Relaxed structures: PbCaTi2O6

In PbCaTi2O6, a fraction x of the Ti atoms was replaced by Zr. Every composition used one cell of 10 atoms with 2 of these sites, and the atoms and the lattice relaxed.

PbCaTi2O6 (I-42m), unstable to distortion according to a learned potential, relaxed in AM05 (VASP):
{"group": "I-42m", "cell": {"a": 5.442, "c": 7.857}, "sites": [["Ca", "2a", 0, 0, 0], ["O", "4c", 0, 0.5, 0], ["O", "8i", 0.2044, 0.2044, 0.7613], ["Pb", "2b", 0, 0, 0.5], ["Ti", "4d", 0, 0.5, 0.25]]}

PbCaZrTiO6 (I-4), unstable to distortion according to a learned potential, relaxed in PBE (GPAW):
{"group": "I-4", "cell": {"a": 5.622, "c": 8.154}, "sites": [["Ca", "2a", 0, 0, 0], ["O", "4f", 0, 0.5, 0.5064], ["O", "8g", 0.1861, 0.2008, 0.7636], ["Pb", "2b", 0, 0, 0.5], ["Ti", "2d", 0, 0.5, 0.75], ["Zr", "2c", 0, 0.5, 0.25]]}

PbCaZrTiO6 (I-4), unstable to distortion according to a learned potential, relaxed in AM05 (VASP):
{"group": "I-4", "cell": {"a": 5.565, "c": 8.094}, "sites": [["Ca", "2a", 0, 0, 0], ["O", "4f", 0, 0.5, 0.507], ["O", "8g", 0.1841, 0.2, 0.7641], ["Pb", "2b", 0, 0, 0.5], ["Ti", "2d", 0, 0.5, 0.75], ["Zr", "2c", 0, 0.5, 0.25]]}

PbCaZrTiO6 (I-4), unstable to distortion according to a learned potential, relaxed in LDA (SIESTA):
{"group": "I-4", "cell": {"a": 5.504, "c": 8.058}, "sites": [["Ca", "2a", 0, 0, 0], ["O", "4f", 0, 0.5, 0.5071], ["O", "8g", 0.1817, 0.1984, 0.7663], ["Pb", "2b", 0, 0, 0.5], ["Ti", "2d", 0, 0.5, 0.75], ["Zr", "2c", 0, 0.5, 0.25]]}

PbCaZr2O6 (I-42m), unstable to distortion according to a learned potential, relaxed in PBE (GPAW):
{"group": "I-42m", "cell": {"a": 5.744, "c": 8.37}, "sites": [["Ca", "2a", 0, 0, 0], ["O", "4c", 0, 0.5, 0], ["O", "8i", 0.1842, 0.1842, 0.7662], ["Pb", "2b", 0, 0, 0.5], ["Zr", "4d", 0, 0.5, 0.25]]}

PbCaZr2O6 (I-42m), unstable to distortion according to a learned potential, relaxed in AM05 (VASP):
{"group": "I-42m", "cell": {"a": 5.692, "c": 8.325}, "sites": [["Ca", "2a", 0, 0, 0], ["O", "4c", 0, 0.5, 0], ["O", "8i", 0.1821, 0.1821, 0.7669], ["Pb", "2b", 0, 0, 0.5], ["Zr", "4d", 0, 0.5, 0.25]]}
